Relaxed structures: Al4AsSb3

In Al4AsSb3, every Sb atom was replaced by P or Bi. Each began in the structure of Al4AsSb3, and the atoms and the lattice relaxed within its symmetry.

Al4AsSb3 (Pmm2), relaxed in LDA (GPAW):
{"group": "Pmm2", "cell": {"a": 4.236, "b": 8.479, "c": 5.966}, "sites": [["Al", "1a", 0, 0, 0.026], ["Al", "1b", 0, 0.5, 0.9916], ["Al", "2h", 0.5, 0.2358, 0.4906], ["As", "1c", 0.5, 0, 0.249], ["Sb", "1d", 0.5, 0.5, 0.2515], ["Sb", "2g", 0, 0.2417, 0.7503]]}

Al4AsP3 (Pmm2), relaxed in LDA (GPAW):
{"group": "Pmm2", "cell": {"a": 3.882, "b": 7.764, "c": 5.478}, "sites": [["Al", "1a", 0, 0, 0.9876], ["Al", "1b", 0, 0.5, 0.0038], ["Al", "2h", 0.5, 0.2564, 0.5042], ["As", "1c", 0.5, 0, 0.2505], ["P", "1d", 0.5, 0.5, 0.2496], ["P", "2g", 0, 0.2538, 0.75]]}

Al4AsBi3 (Pmm2), relaxed in PBEsol (our DFT code):
{"group": "Pmm2", "cell": {"a": 4.367, "b": 8.765, "c": 6.154}, "sites": [["Al", "1a", 0, 0, 0.0357], ["Al", "1b", 0, 0.5, 0.9881], ["Al", "2h", 0.5, 0.2295, 0.4865], ["As", "1c", 0.5, 0, 0.2483], ["Bi", "1d", 0.5, 0.5, 0.2535], ["Bi", "2g", 0, 0.2386, 0.7507]]}

Al4AsBi3 (Pmm2), relaxed in LDA (GPAW):
{"group": "Pmm2", "cell": {"a": 4.327, "b": 8.684, "c": 6.098}, "sites": [["Al", "1a", 0, 0, 0.0351], ["Al", "1b", 0, 0.5, 0.9882], ["Al", "2h", 0.5, 0.2301, 0.4868], ["As", "1c", 0.5, 0, 0.2485], ["Bi", "1d", 0.5, 0.5, 0.2532], ["Bi", "2g", 0, 0.2388, 0.7507]]}

Al4AsBi3 (Pmm2), held on the lattice of Al4AsSb3, relaxed in HSE06 (our DFT code):
{"group": "Pmm2", "cell": {"a": 4.278, "b": 8.563, "c": 6.034}, "sites": [["Al", "1a", 0, 0, 0.0355], ["Al", "1b", 0, 0.5, 0.9885], ["Al", "2h", 0.5, 0.2304, 0.4871], ["As", "1c", 0.5, 0, 0.2476], ["Bi", "1d", 0.5, 0.5, 0.2533], ["Bi", "2g", 0, 0.2386, 0.7504]]}

Al4AsBi3 (Pmm2), held on the lattice of Al4AsSb3, relaxed in PBEsol (our DFT code):
{"group": "Pmm2", "cell": {"a": 4.272, "b": 8.552, "c": 6.017}, "sites": [["Al", "1a", 0, 0, 0.037], ["Al", "1b", 0, 0.5, 0.988], ["Al", "2h", 0.5, 0.2297, 0.4866], ["As", "1c", 0.5, 0, 0.2466], ["Bi", "1d", 0.5, 0.5, 0.2541], ["Bi", "2g", 0, 0.238, 0.7505]]}

Al4AsBi3 (Pmm2), held on the lattice of Al4AsSb3, relaxed in r2SCAN (our DFT code):
{"group": "Pmm2", "cell": {"a": 4.282, "b": 8.572, "c": 6.038}, "sites": [["Al", "1a", 0, 0, 0.0362], ["Al", "1b", 0, 0.5, 0.9883], ["Al", "2h", 0.5, 0.2299, 0.4868], ["As", "1c", 0.5, 0, 0.2474], ["Bi", "1d", 0.5, 0.5, 0.2536], ["Bi", "2g", 0, 0.2384, 0.7505]]}

Al4AsBi3 (Pmm2), held on the lattice of Al4AsSb3, relaxed in LDA (GPAW):
{"group": "Pmm2", "cell": {"a": 4.236, "b": 8.479, "c": 5.966}, "sites": [["Al", "1a", 0, 0, 0.0364], ["Al", "1b", 0, 0.5, 0.9881], ["Al", "2h", 0.5, 0.2304, 0.4869], ["As", "1c", 0.5, 0, 0.247], ["Bi", "1d", 0.5, 0.5, 0.2537], ["Bi", "2g", 0, 0.2382, 0.7505]]}
